Crystal record: W2Cu3Pt9Ni2 (Fmm2)

This crystal was modelled from WPt6Ni (P4/mmm) by replacing 25% of the Pt by Cu in an ordered pattern.

VASP relaxed the cell in PBEsol, with PBE PAW potentials (Ni, Cu, W_sv, Pt), a 500 eV cutoff, Gaussian smearing of 0.1 eV. That geometry also served for r2SCAN (VASP). A copy was also relaxed with the machine-learned potential MACE-MPA-0.

Computing times, on virtual CPUs of a shared Intel Xeon server
Method | k-points | One run
PBEsol (VASP) | 6×6×6 | 2.5 min on 12 CPUs
r2SCAN (VASP) | 6×6×6 | 7 min on 16 CPUs
MACE-MPA-0 | n/a | under 1 s on 1 CPU
One run is the wall time to compute the 16-atom cell from scratch, at fixed geometry with those k-points, plus any analysis of its bands, orbitals and charges, which differs between methods.

The properties listed below are for a state with no moment on Ni. The density of states is a broadened average over interpolated bands, and can be 20% or more from the value at the Fermi level itself.

Formation energy (eV/atom): PBEsol gives −0.140, MACE-MPA-0 gives −0.137
Volume per atom (Å³): PBEsol gives 13.88, MACE-MPA-0 gives 14.40
Bulk modulus (GPa): MACE-MPA-0 gives 239
Density of states within 0.4 eV of E_F (states/eV per atom): PBEsol gives 0.79, r2SCAN gives 0.72

It has no band gap in PBEsol, and the states at the Fermi level are mainly Pt d, Ni d and W d.

At 0 K, MACE-MPA-0 finds no imaginary vibration in a supercell of 64 atoms. Its PBEsol energy of mixing from WPt6Ni and WCu6Ni in the P4/mmm structure is −60 meV/atom.

The crystal is orthorhombic (Fmm2). Its primitive cell in POSCAR format:
W2Cu3Pt9Ni2
1.0
-3.8002 3.8442 0
-3.8002 -3.8442 0
3.8002 0 7.6019
Ni W Pt Cu
2 2 9 3
Direct
0.254 0.254 0.5029
0.7488 0.7488 0.5029
0.9977 0.9977 0.9995
0.5018 0.5018 0.9995
0.0069 0.4899 0.9967
0.4899 0.0069 0.9967
0.255 0.749 0.504
0.749 0.255 0.504
0.3743 0.8743 0.2486
0.8743 0.3743 0.2486
0.8764 0.8764 0.2527
0.123 0.123 0.746
0.6261 0.6261 0.7522
0.6213 0.1213 0.7426
0.1213 0.6213 0.7426
0.3803 0.3803 0.2605